Relaxed structures: AuCdIn8

In AuCdIn8, every In atom was replaced by Ge or Pb. Each began in the structure of AuCdIn8, and the atoms and the lattice relaxed within its symmetry.

AuCdIn8 (C222), relaxed in PBEsol (GPAW):
{"group": "C222", "cell": {"a": 6.545, "b": 11.744, "c": 6.449}, "sites": [["Au", "2a", 0, 0, 0], ["Cd", "2c", 0, 0.5, 0.5], ["In", "8l", 0.1539, 0.1364, 0.6757], ["In", "8l", 0.171, 0.3681, 0.1605]]}

AuCdPb8 (C222), unstable to distortion according to a learned potential, relaxed in PBEsol (GPAW):
{"group": "C222", "cell": {"a": 6.916, "b": 11.972, "c": 6.939}, "sites": [["Au", "2b", 0, 0.5, 0], ["Cd", "2d", 0, 0, 0.5], ["Pb", "8l", 0.1517, 0.3708, 0.3242], ["Pb", "8l", 0.1659, 0.1263, 0.838]]}

AuCdPb8 (C222), held on the lattice of AuCdIn8, relaxed in PBEsol (GPAW):
{"group": "C222", "cell": {"a": 6.54, "b": 11.745, "c": 6.453}, "sites": [["Au", "2a", 0, 0, 0], ["Cd", "2c", 0, 0.5, 0.5], ["Pb", "8l", 0.1551, 0.134, 0.674], ["Pb", "8l", 0.1634, 0.3678, 0.1663]]}
